Monoclinic BiInSe3 from first principles

The starting structure is that of Bi2Se3 (R-3m), with 1/2 of the Bi replaced by In in one ordered arrangement.

The geometry is from PBE+D3(BJ) (VASP, 450 eV cutoff) under symmetry constraints. Single-point runs followed with the hybrid PBE0@PBE (GPAW). Values from the machine-learned potential PET-OMat-S+D3(BJ) follow a separate relaxation.

Computing times, on virtual CPUs of a shared server
Method | k-points | One run
PBE+D3(BJ) (VASP) | 4×6×3 | not given
PBE0@PBE (GPAW) | 2×4×2 | 3.1 min on 2 CPUs
PET-OMat-S+D3(BJ) | n/a | under 1 s on 1 CPU
One run is the wall time to compute the 10-atom cell from scratch, at fixed geometry with those k-points, plus any analysis of its bands, orbitals and charges, which differs between methods.

The PBE0@PBE k-mesh misses a band edge, which was reached by a step of 0.25 eV along the PBE+D3(BJ) bands. Spin-orbit coupling is left out of the properties listed below, though the crystal holds Bi.

Monoclinic, P21/m (No. 11), with a = 7.057 Å, b = 4.045 Å, c = 9.608 Å, β = 103.9°
Se 2e (0.227, 1/4, 0.009), 2e (0.040, 1/4, 0.355), 2e (0.471, 1/4, 0.639)
In 2e (0.148, 3/4, 0.201)
Bi 2e (0.651, 1/4, 0.198)

At 0 K, PET-OMat-S+D3(BJ) finds no imaginary vibration in a supercell of 80 atoms.

Property | Method and value
Band gap (eV) | PBE+D3(BJ) gives 0.38, PBE0@PBE gives 1.29
Formation energy (eV/atom) | PBE+D3(BJ) gives −0.444, PET-OMat-S+D3(BJ) gives −0.449
Volume per atom (Å³) | PBE+D3(BJ) gives 26.62, PET-OMat-S+D3(BJ) gives 26.58
Bulk modulus (GPa) | PET-OMat-S+D3(BJ) gives 35

In PBE+D3(BJ) the gap is indirect; the valence edge is mainly Se p; the conduction edge is mainly In s, Se p and Bi p.

The measured band gap is 0.85 eV (quoted by Shi et al., 2020; on samples of about this composition whose sites are disordered), while PBE0@PBE gives 1.29 eV.